Relaxed structures: GeSiO4

Films of GeSiO4 with (001) faces were cut to different thicknesses. Each has the bulk's composition, and bare surfaces. The in-plane lattice was held at the bulk's, and all atoms relaxed.

The (001) surface of GeSiO4 (P-421m), 5.6 Å film, relaxed in PBEsol (VASP):
12
Lattice="4.3049 0 0 0 4.3049 0 0 0 17.1406" pbc="T T F"
O 3.277 1.125 5.717
O 1.028 3.18 5.717
Si 0 2.152 6.545
Ge 2.152 0 6.558
O 1.023 1.129 7.383
O 3.282 3.176 7.383
O 3.176 1.023 9.758
O 1.129 3.282 9.758
Si 2.152 0 10.596
Ge 0 2.152 10.583
O 1.125 1.028 11.424
O 3.18 3.277 11.424

The (001) surface of GeSiO4 (P-421m), 11.2 Å film, relaxed in PBEsol (VASP):
24
Lattice="4.3049 0 0 0 4.3049 0 0 0 22.7212" pbc="T T F"
O 3.412 1.259 6.387
O 0.893 3.046 6.387
Ge 2.152 0 6.689
Si 0 2.152 7.742
O 1.265 0.888 7.974
O 3.04 3.417 7.974
O 3.441 1.289 9.172
O 0.864 3.016 9.172
Si 2.152 0 9.318
O 1.336 0.817 10.626
Ge 0 2.152 10.582
O 2.969 3.488 10.626
Ge 2.152 0 12.139
O 3.488 1.336 12.096
O 0.817 2.969 12.096
Si 0 2.152 13.404
O 1.289 0.864 13.549
O 3.016 3.441 13.549
O 3.417 1.265 14.747
O 0.888 3.04 14.747
Si 2.152 0 14.98
Ge 0 2.152 16.032
O 1.259 0.893 16.334
O 3.046 3.412 16.334

The (001) surface of GeSiO4 (P-421m), 16.7 Å film, relaxed in PBEsol (VASP):
36
Lattice="4.3049 0 0 0 4.3049 0 0 0 28.3018" pbc="T T F"
O 3.412 1.26 6.386
O 0.893 3.045 6.386
Ge 2.152 0 6.681
Si 0 2.152 7.748
O 1.266 0.887 7.97
O 3.039 3.418 7.97
O 3.443 1.29 9.175
O 0.862 3.015 9.175
Si 2.152 0 9.304
O 1.335 0.817 10.614
Ge 0 2.152 10.599
O 2.97 3.488 10.614
Ge 2.152 0 12.102
O 3.49 1.338 12.11
O 0.814 2.967 12.11
O 1.298 0.854 13.525
Si 0 2.152 13.461
O 3.007 3.451 13.525
Si 2.152 0 14.841
O 3.451 1.298 14.777
O 0.854 3.007 14.777
O 1.338 0.814 16.192
Ge 0 2.152 16.2
O 2.967 3.49 16.192
Ge 2.152 0 17.703
O 3.488 1.335 17.688
O 0.817 2.97 17.688
Si 0 2.152 18.998
O 1.29 0.862 19.127
O 3.015 3.443 19.127
O 3.418 1.266 20.332
O 0.887 3.039 20.332
Si 2.152 0 20.554
Ge 0 2.152 21.621
O 1.26 0.893 21.916
O 3.045 3.412 21.916
